Relaxed structures from a DFT study of interstitial As in SiC (F-43m)

They can include metastable forms, forms that only their symmetry keeps from distorting, and reference structures, such as a clean host or a free molecule. Many lattices were held, and may come from another functional.

A supercell with the defect (1 As, 32 C and 32 Si atoms, charge +5), relaxed in r2SCAN:
65
Lattice="0 8.7081 0 -8.7081 0 0 0 0 8.7081" pbc="T T T"
Si -8.707 0.025 0.023
Si -4.362 0.008 0.007
Si -6.525 2.172 0.007
Si -2.177 2.156 0.008
Si -8.666 4.342 0.023
Si -4.377 4.357 0.008
Si -6.509 6.534 0.023
Si -2.192 6.575 0.023
C -7.613 1.094 1.093
C -3.259 1.099 1.097
C -5.435 3.274 1.097
C -1.068 3.251 1.067
C -7.62 5.445 1.098
C -3.282 5.465 1.067
C -5.439 7.629 1.093
C -1.089 7.622 1.098
Si -2.177 4.356 1.979
Si -4.383 2.151 2.149
Si -6.525 0.008 2.17
Si -2.177 0.009 2.155
Si -8.692 2.171 2.169
Si -6.524 4.357 2.155
Si -4.363 6.549 2.169
Si -8.674 6.568 2.15
C -1.068 1.069 3.249
C -7.585 3.25 3.248
C -5.464 5.465 3.249
C -3.284 7.657 3.248
C -5.435 1.099 3.272
C -3.231 3.302 3.301
C -1.118 5.416 3.306
C -7.621 7.621 3.272
Si -8.666 0.024 4.34
Si -8.515 4.343 4.341
Si -6.509 6.575 4.34
Si -2.19 6.727 4.342
Si -4.377 0.009 4.355
Si -2.177 1.981 4.354
Si -6.524 2.156 4.355
Si -4.553 4.356 4.354
Si -2.178 4.355 4.353
C -7.62 1.1 5.443
C -1.118 3.307 5.414
C -7.563 5.447 5.445
C -3.226 5.416 5.414
C -5.433 7.622 5.443
C -1.087 7.678 5.445
C -3.282 1.069 5.463
C -5.464 3.251 5.463
Si -6.509 0.025 6.533
Si -4.363 2.171 6.548
As -8.694 6.548 6.546
Si -2.192 0.024 6.573
Si -8.674 2.152 6.566
Si -6.509 4.342 6.573
Si -4.381 6.568 6.566
Si -2.19 4.343 6.725
C -5.439 1.094 7.627
C -1.089 1.1 7.62
C -7.621 3.274 7.619
C -5.433 5.445 7.62
C -7.592 7.649 7.647
C -3.26 7.621 7.619
C -3.284 3.25 7.655
C -1.087 5.447 7.676

A supercell with the defect (1 As, 108 C and 108 Si atoms, charge +5), relaxed in r2SCAN:
217
Lattice="0 13.0622 0 -13.0622 0 0 0 0 13.0622" pbc="T T T"
Si -8.701 0.009 0.009
Si -4.366 0.015 0.016
Si -0.007 0.032 0.032
Si -10.876 2.185 0.009
Si -6.533 2.181 0.009
Si -2.179 2.186 0.017
Si -13.05 4.349 0.013
Si -4.358 4.349 0.013
Si -8.704 4.352 0.009
Si -10.87 6.519 0.016
Si -6.536 6.527 0.013
Si -2.172 6.508 0.039
Si -8.7 8.707 0.017
Si -4.378 8.713 0.039
Si -10.853 10.878 0.032
Si -6.537 10.897 0.013
Si -13.026 8.686 0.057
Si -2.199 10.921 0.057
C -11.966 1.094 1.095
C -7.617 1.092 1.093
C -3.264 1.091 1.092
C -9.793 3.268 1.093
C -5.442 3.267 1.094
C -1.086 3.27 1.092
C -11.971 5.444 1.092
C -7.618 5.443 1.094
C -3.267 5.437 1.099
C -9.794 7.622 1.092
C -5.448 7.618 1.099
C -1.087 7.618 1.098
C -11.963 9.802 1.099
C -7.616 9.799 1.092
C -3.267 9.798 1.098
C -9.791 11.981 1.095
C -5.441 11.977 1.092
C -1.083 11.984 1.099
Si -10.876 0.009 2.184
Si -6.533 0.009 2.182
Si -2.178 0.017 2.186
Si -13.055 2.184 2.184
Si -8.704 2.181 2.181
Si -4.358 2.182 2.182
Si -2.176 4.348 2.182
Si -10.876 4.352 2.182
Si -6.533 4.352 2.181
Si -13.051 6.523 2.185
Si -8.704 6.527 2.182
Si -4.36 6.526 2.181
Si -10.868 8.707 2.186
Si -6.538 8.71 2.182
Si -2.176 8.71 2.185
Si -13.052 10.895 2.185
Si -8.701 10.892 2.184
Si -4.362 10.896 2.185
C -9.793 1.092 3.269
C -5.442 1.092 3.268
C -1.086 1.092 3.27
C -11.969 3.268 3.268
C -7.617 3.268 3.269
C -3.263 3.269 3.27
C -9.793 5.443 3.268
C -5.441 5.444 3.27
C -1.083 5.438 3.264
C -11.964 7.619 3.264
C -7.616 7.622 3.27
C -3.265 7.62 3.266
C -9.794 9.8 3.27
C -5.448 9.802 3.264
C -1.084 9.801 3.265
C -11.97 11.977 3.27
C -7.617 11.979 3.268
C -3.266 11.984 3.264
Si -13.049 0.013 4.348
Si -4.357 0.012 4.35
Si -2.175 2.182 4.348
Si -13.054 4.35 4.35
Si -4.361 4.348 4.349
Si -10.873 6.528 4.35
Si -6.537 6.524 4.349
Si -2.18 6.511 4.324
Si -13.038 8.714 4.324
Si -8.703 8.71 4.348
Si -4.374 8.705 4.324
Si -10.872 10.898 4.348
Si -6.536 10.893 4.35
Si -2.171 10.91 4.324
Si -8.703 0.009 4.352
Si -10.876 2.182 4.352
Si -6.533 2.181 4.353
Si -8.705 4.353 4.353
C -11.97 1.091 5.445
C -7.617 1.093 5.444
C -3.266 1.098 5.438
C -9.792 3.268 5.444
C -5.441 3.269 5.446
C -1.083 3.264 5.438
C -11.967 5.441 5.442
C -7.616 5.445 5.446
C -9.788 7.619 5.438
C -1.065 7.602 5.413
C -7.622 9.802 5.438
C -3.283 9.82 5.413
C -9.794 11.977 5.445
C -5.444 11.981 5.442
C -3.256 5.45 5.451
C -5.435 7.629 5.451
C -11.976 9.792 5.451
C -1.093 11.972 5.451
Si -2.179 8.707 6.315
Si -10.869 0.016 6.519
Si -6.535 0.012 6.528
Si -2.171 0.038 6.508
Si -13.051 2.185 6.523
Si -8.703 2.182 6.527
Si -4.359 2.18 6.526
Si -10.873 4.35 6.528
Si -6.537 4.348 6.524
Si -2.18 4.324 6.512
Si -13.043 6.513 6.513
Si -8.705 6.526 6.526
Si -4.396 6.49 6.491
Si -10.847 8.714 6.508
Si -6.562 8.705 6.512
Si -13.017 10.93 6.486
Si -8.7 10.897 6.523
Si -4.372 10.905 6.513
C -9.793 1.092 7.622
C -5.447 1.097 7.62
C -1.087 1.098 7.619
C -11.964 3.264 7.619
C -7.616 3.269 7.623
C -3.265 3.265 7.621
C -9.788 5.438 7.62
C -5.435 5.45 7.631
C -1.066 5.413 7.603
C -11.935 7.6 7.6
C -7.62 7.62 7.621
C -9.788 9.798 7.619
C -5.472 9.82 7.603
C -11.976 11.971 7.629
C -7.621 11.984 7.619
C -3.285 12.012 7.6
C -3.232 7.653 7.653
C -1.12 9.765 7.661
Si -8.699 0.017 8.707
Si -4.377 0.037 8.714
Si -13.025 0.057 8.686
Si -10.868 2.186 8.707
Si -6.537 2.181 8.71
Si -2.175 2.185 8.71
Si -13.038 4.324 8.714
Si -8.704 4.348 8.71
Si -4.374 4.323 8.706
Si -2.18 6.314 8.707
Si -10.848 6.509 8.714
Si -6.562 6.511 8.706
Si -12.861 8.694 8.692
Si -8.701 8.71 8.71
Si -4.572 8.705 8.707
Si -2.183 8.702 8.703
Si -10.828 10.922 8.686
Si -6.561 10.909 8.714
Si -2.192 11.086 8.692
C -11.963 1.099 9.802
C -7.615 1.091 9.8
C -3.267 1.097 9.799
C -9.794 3.27 9.8
C -5.448 3.263 9.803
C -1.084 3.265 9.802
C -7.622 5.437 9.803
C -3.284 5.412 9.821
C -11.977 5.451 9.792
C -9.788 7.619 9.799
C -5.473 7.601 9.821
C -1.121 7.661 9.765
C -11.911 9.798 9.797
C -7.62 9.801 9.802
C -3.224 9.765 9.765
C -9.786 11.985 9.802
C -5.434 11.971 9.792
C -1.087 12.036 9.797
Si -10.853 0.032 10.878
Si -6.536 0.012 10.898
Si -2.199 0.056 10.922
Si -13.052 2.185 10.895
Si -8.701 2.184 10.892
Si -4.362 2.184 10.897
Si -10.873 4.349 10.898
Si -6.536 4.349 10.894
Si -2.171 4.323 10.91
Si -13.019 6.487 10.929
Si -8.701 6.523 10.897
Si -4.374 6.512 10.906
Si -10.829 8.686 10.922
Si -6.562 8.714 10.91
As -13.044 10.903 10.904
Si -8.7 10.895 10.895
Si -4.398 10.928 10.929
Si -2.194 8.692 11.088
C -9.791 1.094 11.982
C -5.441 1.091 11.978
C -1.084 1.099 11.985
C -11.97 3.27 11.978
C -7.618 3.267 11.98
C -3.267 3.263 11.985
C -9.795 5.444 11.978
C -5.445 5.44 11.982
C -1.094 5.45 11.972
C -11.977 7.629 11.971
C -7.622 7.618 11.985
C -3.287 7.598 12.014
C -9.787 9.802 11.985
C -5.435 9.791 11.972
C -1.089 9.796 12.037
C -11.943 12.005 12.004
C -7.616 11.977 11.978
C -3.256 11.97 11.971

A supercell with the defect (1 As, 32 C and 32 Si atoms, charge +5), relaxed in HSE06 with r2SCAN's correction to the forces for the k-mesh:
65
Lattice="0 8.6873 0 -8.6873 0 0 0 0 8.6873" pbc="T T T"
Si -8.68 0.028 0.029
Si -4.345 0.013 0.013
Si -6.503 2.171 0.013
Si -2.165 2.155 0.013
Si -8.639 4.336 0.028
Si -4.36 4.351 0.013
Si -6.487 6.523 0.029
Si -2.18 6.564 0.028
C -7.59 1.094 1.098
C -3.247 1.099 1.102
C -1.06 3.245 1.072
C -5.417 3.269 1.102
C -7.597 5.434 1.104
C -3.27 5.455 1.072
C -5.421 7.613 1.098
C -1.081 7.606 1.104
Si -2.166 4.35 1.979
Si -6.503 0.013 2.171
Si -2.165 0.013 2.155
Si -8.665 2.17 2.17
Si -4.364 2.151 2.151
Si -6.502 4.351 2.155
Si -4.346 6.538 2.17
Si -8.649 6.554 2.153
C -1.06 1.068 3.249
C -7.562 3.244 3.248
C -5.447 5.455 3.249
C -3.272 7.641 3.248
C -5.417 1.099 3.272
C -3.218 3.298 3.301
C -1.111 5.404 3.307
C -7.599 7.604 3.272
Si -8.639 0.028 4.336
Si -2.166 1.979 4.35
Si -8.486 4.338 4.338
Si -4.536 4.35 4.35
Si -2.167 4.348 4.349
Si -6.487 6.564 4.336
Si -2.178 6.716 4.338
Si -4.361 0.013 4.351
Si -6.502 2.155 4.351
C -7.597 1.1 5.438
C -1.111 3.303 5.408
C -7.543 5.439 5.443
C -3.213 5.405 5.408
C -5.416 7.606 5.438
C -1.077 7.66 5.443
C -3.27 1.069 5.459
C -5.447 3.245 5.459
Si -6.487 0.029 6.524
Si -4.346 2.17 6.538
As -8.667 6.536 6.537
Si -2.18 0.028 6.564
Si -8.648 2.153 6.555
Si -6.487 4.336 6.564
Si -4.363 6.555 6.554
Si -2.177 4.338 6.716
C -5.421 1.094 7.617
C -1.081 1.1 7.609
C -3.271 3.244 7.645
C -7.598 3.268 7.608
C -5.415 5.434 7.609
C -7.571 7.631 7.636
C -3.247 7.605 7.608
C -1.076 5.44 7.663

A supercell with the defect (1 As, 32 C and 32 Si atoms, charge +5), relaxed in PBEsol with r2SCAN's correction to the forces for the k-mesh:
65
Lattice="0 8.7165 0 -8.7165 0 0 0 0 8.7165" pbc="T T T"
Si -8.708 0.029 0.029
Si -4.359 0.013 0.013
Si -6.525 2.179 0.013
Si -2.172 2.162 0.014
Si -8.667 4.35 0.029
Si -4.376 4.366 0.014
Si -6.508 6.545 0.029
Si -2.187 6.587 0.029
C -7.614 1.098 1.101
C -3.258 1.102 1.106
C -5.435 3.279 1.106
C -1.063 3.254 1.075
C -7.622 5.453 1.107
C -3.283 5.475 1.075
C -5.44 7.639 1.101
C -1.084 7.632 1.107
Si -2.173 4.365 1.985
Si -6.524 0.013 2.178
Si -2.172 0.014 2.162
Si -8.693 2.177 2.177
Si -4.378 2.159 2.159
Si -6.523 4.366 2.162
Si -8.678 6.576 2.16
Si -4.361 6.561 2.177
C -5.435 1.102 3.283
C -1.063 1.071 3.258
C -7.585 3.253 3.257
C -3.231 3.306 3.31
C -1.112 5.425 3.315
C -5.466 5.475 3.258
C -7.623 7.631 3.282
C -3.284 7.669 3.257
Si -8.667 0.029 4.35
Si -6.508 6.587 4.35
Si -4.376 0.014 4.365
Si -2.173 1.984 4.365
Si -6.524 2.162 4.365
Si -8.513 4.352 4.352
Si -4.553 4.364 4.365
Si -2.174 4.364 4.364
Si -2.185 6.741 4.352
C -1.112 3.311 5.429
C -3.226 5.425 5.429
C -7.622 1.104 5.456
C -3.284 1.071 5.479
C -5.467 3.254 5.479
C -7.563 5.456 5.46
C -5.434 7.632 5.456
C -1.081 7.691 5.46
Si -6.508 0.029 6.545
Si -2.187 0.029 6.587
Si -8.678 2.161 6.576
Si -4.361 2.176 6.561
Si -6.509 4.35 6.587
As -8.696 6.558 6.56
Si -4.377 6.576 6.576
Si -2.186 4.351 6.741
C -5.44 1.097 7.643
C -1.085 1.104 7.636
C -7.623 3.279 7.634
C -5.434 5.453 7.636
C -3.259 7.631 7.634
C -3.285 3.252 7.673
C -1.081 5.456 7.694
C -7.594 7.66 7.663
